Cs3AuSeS (R3c)

This crystal was modelled from K3AuSe2 (R-3c) by replacing 50% of the Se by S in an ordered pattern, then replacing K by Cs.

Method
Our DFT code relaxed the cell in r2SCAN, with our DFT code's soft PAW datasets, plane waves to 500 eV, Gaussian smearing of 0.02 eV. That geometry also served for the hybrid HSE06 (our DFT code). A copy was also relaxed with PBEsol (our DFT code) and the machine-learned potential PET-OMAD-S.

Computing times, on virtual CPUs of a shared AMD EPYC server
Method | k-points | One run
r2SCAN (our DFT code) | 4×4×4 | 1.7 min on 1 CPU
PBEsol (our DFT code) | 4×4×4 | 54 s on 1 CPU
r2SCAN+D3(BJ) (our DFT code) | 4×4×4 | 66 s on 1 CPU
TPSSh (VASP) | 2×2×2 | not given
HSE06 (our DFT code) | 2×2×2 | 76 s on 1 CPU
PET-OMAD-S | n/a | under 1 s on 1 CPU
One run is the wall time to compute the 12-atom cell from scratch, at fixed geometry with those k-points, plus any analysis of its bands, orbitals and charges, which differs between methods.

The formation energy's elemental references include the S8 molecule.

Structure
The crystal is trigonal (R3c). Its primitive cell in POSCAR format:
Cs3AuSeS
1.0
4.8439 2.7966 6.3012
-4.8439 2.7966 6.3012
0 -5.5932 6.3012
Cs S Se Au
6 2 2 2
Direct
0.528 0.9586 0.256
0.4586 0.028 0.756
0.256 0.528 0.9586
0.756 0.4586 0.028
0.9586 0.256 0.528
0.028 0.756 0.4586
0.1273 0.1273 0.1273
0.6273 0.6273 0.6273
0.8756 0.8756 0.8756
0.3756 0.3756 0.3756
0.0045 0.0045 0.0045
0.5045 0.5045 0.5045

Properties
Property | r2SCAN | HSE06 | PBEsol | PET-OMAD-S
Band gap (eV) | 2.41 | 2.94 | 2.04 | n/a
Formation energy (eV/atom) | −1.148 | n/a | −0.977 | −0.969
Volume per atom (Å³) | 42.68 | n/a | 40.75 | 40.70
Mean static permittivity | 6.8 | n/a | 7.4 | n/a
Bulk modulus (GPa) | n/a | n/a | 17 | 16
Harmonic-mean electron mass (m_e) | 0.464 | n/a | 0.447 | n/a

In r2SCAN the gap is direct; the valence edge is mainly Se p and S p; the conduction edge is mainly Cs s.

Stability
At 0 K, r2SCAN finds no imaginary vibration at the zone centre.